Relaxed structures: Hf6CN2

Biaxial strain was applied to Hf6CN2 in the (10-10) plane. Positive strain is tensile. Indices refer to the conventional cell of the ordered crystal (P-31m). On the hexagonal axes of the simpler crystal in which C and N aren't told apart, (10-10) is of the type {11-20}. The atoms and the rest of the lattice relaxed, so that the only stress is the imposed one.

Hf6CN2 (P-31m), relaxed in PBEsol:
{"group": "P-31m", "cell": {"a": 5.562, "c": 5.187}, "sites": [["C", "1a", 0, 0, 0], ["Hf", "6k", 0, 0.3347, 0.2444], ["N", "2c", "1/3", "2/3", 0]]}

Hf6CN2 (P-31m), relaxed in r2SCAN+SOC:
{"group": "P-31m", "cell": {"a": 5.605, "c": 5.207}, "sites": [["C", "1a", 0, 0, 0], ["Hf", "6k", 0, 0.3346, 0.2447], ["N", "2c", "1/3", "2/3", 0]]}

Hf6CN2 (P-31m), relaxed in HSE06:
{"group": "P-31m", "cell": {"a": 5.631, "c": 5.211}, "sites": [["C", "1a", 0, 0, 0], ["Hf", "6k", 0, 0.3344, 0.2416], ["N", "2c", "1/3", "2/3", 0]]}

Hf6CN2 (P-31m), -0.5% biaxial strain in the (10-10) plane, relaxed in r2SCAN:
{"group": "C2/m", "cell": {"a": 5.582, "b": 9.74, "c": 5.185, "beta": 90.0}, "sites": [["C", "2a", 0, 0, 0], ["Hf", "4i", 0.1658, 0.5, 0.7549], ["Hf", "8j", 0.1677, 0.1673, 0.7549], ["N", "4g", 0, 0.3333, 0]]}

Hf6CN2 (P-31m), -0.5% biaxial strain in the (10-10) plane, relaxed in PBEsol:
{"group": "C2/m", "cell": {"a": 5.534, "b": 9.657, "c": 5.161, "beta": 90.0}, "sites": [["C", "2a", 0, 0, 0], ["Hf", "4i", 0.1655, 0.5, 0.7549], ["Hf", "8j", 0.1677, 0.1674, 0.755], ["N", "4g", 0, 0.3333, 0]]}

Hf6CN2 (P-31m), -0.5% biaxial strain in the (10-10) plane, relaxed in r2SCAN+SOC:
{"group": "C2/m", "cell": {"a": 5.577, "b": 9.73, "c": 5.181, "beta": 90.0}, "sites": [["C", "2a", 0, 0, 0], ["Hf", "4i", 0.1658, 0.5, 0.7548], ["Hf", "8j", 0.1677, 0.1673, 0.7548], ["N", "4g", 0, 0.3333, 0]]}

Hf6CN2 (P-31m), -0.5% biaxial strain in the (10-10) plane, relaxed in HSE06:
{"group": "C2/m", "cell": {"a": 5.605, "b": 9.778, "c": 5.183, "beta": 90.0}, "sites": [["C", "2a", 0, 0, 0], ["Hf", "4i", 0.1659, 0.5, 0.7579], ["Hf", "8j", 0.1676, 0.1672, 0.758], ["N", "4g", 0, 0.3333, 0]]}

Hf6CN2 (P-31m), -1% biaxial strain in the (10-10) plane, relaxed in r2SCAN:
{"group": "C2/m", "cell": {"a": 5.554, "b": 9.762, "c": 5.159, "beta": 90.0}, "sites": [["C", "2a", 0, 0, 0], ["Hf", "4i", 0.1661, 0.5, 0.7543], ["Hf", "8j", 0.1682, 0.1674, 0.7544], ["N", "4g", 0, 0.3332, 0]]}

Hf6CN2 (P-31m), -1% biaxial strain in the (10-10) plane, relaxed in PBEsol:
{"group": "C2/m", "cell": {"a": 5.506, "b": 9.681, "c": 5.135, "beta": 90.0}, "sites": [["C", "2a", 0, 0, 0], ["Hf", "4i", 0.1657, 0.5, 0.7543], ["Hf", "8j", 0.168, 0.1674, 0.7544], ["N", "4g", 0, 0.3332, 0]]}

Hf6CN2 (P-31m), -1% biaxial strain in the (10-10) plane, relaxed in r2SCAN+SOC:
{"group": "C2/m", "cell": {"a": 5.549, "b": 9.753, "c": 5.155, "beta": 90.0}, "sites": [["C", "2a", 0, 0, 0], ["Hf", "4i", 0.1661, 0.5, 0.7542], ["Hf", "8j", 0.1681, 0.1674, 0.7543], ["N", "4g", 0, 0.3332, 0]]}

Hf6CN2 (P-31m), -1% biaxial strain in the (10-10) plane, relaxed in HSE06:
{"group": "C2/m", "cell": {"a": 5.576, "b": 9.8, "c": 5.157, "beta": 90.0}, "sites": [["C", "2a", 0, 0, 0], ["Hf", "4i", 0.1662, 0.5, 0.7574], ["Hf", "8j", 0.168, 0.1672, 0.7575], ["N", "4g", 0, 0.3333, 0]]}

Hf6CN2 (P-31m), -1.5% biaxial strain in the (10-10) plane, relaxed in r2SCAN:
{"group": "C2/m", "cell": {"a": 5.526, "b": 9.785, "c": 5.133, "beta": 90.0}, "sites": [["C", "2a", 0, 0, 0], ["Hf", "4i", 0.1664, 0.5, 0.7537], ["Hf", "8j", 0.1685, 0.1674, 0.7538], ["N", "4g", 0, 0.3332, 0]]}

Hf6CN2 (P-31m), -1.5% biaxial strain in the (10-10) plane, relaxed in PBEsol:
{"group": "C2/m", "cell": {"a": 5.479, "b": 9.706, "c": 5.109, "beta": 90.0}, "sites": [["C", "2a", 0, 0, 0], ["Hf", "4i", 0.1659, 0.5, 0.7538], ["Hf", "8j", 0.1682, 0.1674, 0.7539], ["N", "4g", 0, 0.3332, 0]]}

Hf6CN2 (P-31m), -1.5% biaxial strain in the (10-10) plane, relaxed in r2SCAN+SOC:
{"group": "C2/m", "cell": {"a": 5.521, "b": 9.775, "c": 5.129, "beta": 90.0}, "sites": [["C", "2a", 0, 0, 0], ["Hf", "4i", 0.1664, 0.5, 0.7536], ["Hf", "8j", 0.1685, 0.1674, 0.7538], ["N", "4g", 0, 0.3332, 0]]}

Hf6CN2 (P-31m), -1.5% biaxial strain in the (10-10) plane, relaxed in HSE06:
{"group": "C2/m", "cell": {"a": 5.548, "b": 9.824, "c": 5.131, "beta": 90.0}, "sites": [["C", "2a", 0, 0, 0], ["Hf", "4i", 0.1667, 0.5, 0.7569], ["Hf", "8j", 0.1684, 0.1673, 0.757], ["N", "4g", 0, 0.3332, 0]]}

Hf6CN2 (P-31m), -1.5% biaxial strain in the (10-10) plane, other dimensions held, relaxed in r2SCAN:
{"group": "C2/m", "cell": {"a": 5.526, "b": 9.717, "c": 5.133, "beta": 90.0}, "sites": [["C", "2a", 0, 0, 0], ["Hf", "4i", 0.1661, 0.5, 0.7531], ["Hf", "8j", 0.1682, 0.1674, 0.7532], ["N", "4g", 0, 0.3333, 0]]}

Hf6CN2 (P-31m), -1.5% biaxial strain in the (10-10) plane, other dimensions held, relaxed in PBEsol:
{"group": "C2/m", "cell": {"a": 5.479, "b": 9.634, "c": 5.109, "beta": 90.0}, "sites": [["C", "2a", 0, 0, 0], ["Hf", "4i", 0.1656, 0.5, 0.753], ["Hf", "8j", 0.168, 0.1675, 0.7531], ["N", "4g", 0, 0.3333, 0]]}

Hf6CN2 (P-31m), -1.5% biaxial strain in the (10-10) plane, other dimensions held, relaxed in r2SCAN+SOC:
{"group": "C2/m", "cell": {"a": 5.521, "b": 9.707, "c": 5.129, "beta": 90.0}, "sites": [["C", "2a", 0, 0, 0], ["Hf", "4i", 0.166, 0.5, 0.753], ["Hf", "8j", 0.1681, 0.1674, 0.7531], ["N", "4g", 0, 0.3332, 0]]}

Hf6CN2 (P-31m), -1.5% biaxial strain in the (10-10) plane, other dimensions held, relaxed in HSE06:
{"group": "C2/m", "cell": {"a": 5.548, "b": 9.756, "c": 5.131, "beta": 90.0}, "sites": [["C", "2a", 0, 0, 0], ["Hf", "4i", 0.1665, 0.5, 0.7563], ["Hf", "8j", 0.1681, 0.1674, 0.7562], ["N", "4g", 0, 0.3333, 0]]}
